Orthorhombic Pb2ZnHgTe4 from first principles

This crystal was modelled from Pb2SnHgTe4 (Cmmm; itself made from PbTe by substitution) by replacing Sn by Zn.

VASP relaxed the cell in r2SCAN, with PBE PAW potentials (Zn, Te, Hg, Pb_d), a 500 eV cutoff, Gaussian smearing of 0.1 eV. That geometry also served for the hybrid HSE06 (VASP). A copy was also relaxed with PBEsol (VASP) and the machine-learned potential PET-MAD-S 1.6.

Computing times, on virtual CPUs of a shared Intel Xeon server
Method | k-points | One run
r2SCAN (VASP) | 5×5×8 | not given
r2SCAN (GPAW) | 5×5×8 | 5.2 min on 8 CPUs
PBEsol (VASP) | 5×5×8 | not given
HSE06 (VASP) | 3×3×5 | not given
PET-MAD-S 1.6 | n/a | under 1 s on 1 CPU
One run is the wall time to compute the 8-atom cell from scratch, at fixed geometry with those k-points, plus any analysis of its bands, orbitals and charges, which differs between methods.

A machine-learned potential finds that this structure, once disturbed, distorts and gains at least 61 meV per atom. Spin-orbit coupling is left out of the properties listed below, though the crystal holds Hg, Pb and Te.

The crystal is orthorhombic, Cmmm (No. 65), with a = 9.102 Å, b = 12.701 Å, c = 4.453 Å. Its sites are Zn 2c (0, 1/2, 1/2); Te 4g (0.222, 0, 0), 4j (0, 0.2965, 1/2); Hg 2d (0, 0, 1/2); Pb 4e (1/4, 1/4, 0). Zn has 6 Te at 2.58 to 3.37 Å; Hg has 4 Te at 3.01 Å.

Property | r2SCAN | HSE06 | PBEsol | PET-MAD-S 1.6
Band gap (eV) | 0.22 | 0.42 | 0.00 | n/a
Formation energy (eV/atom) | −0.286 | n/a | −0.181 | −0.299
Volume per atom (Å³) | 32.18 | n/a | 30.54 | 32.14

At 0 K, PET-MAD-S 1.6 finds it unstable, with imaginary vibration at the zone centre (down to 86i cm⁻¹).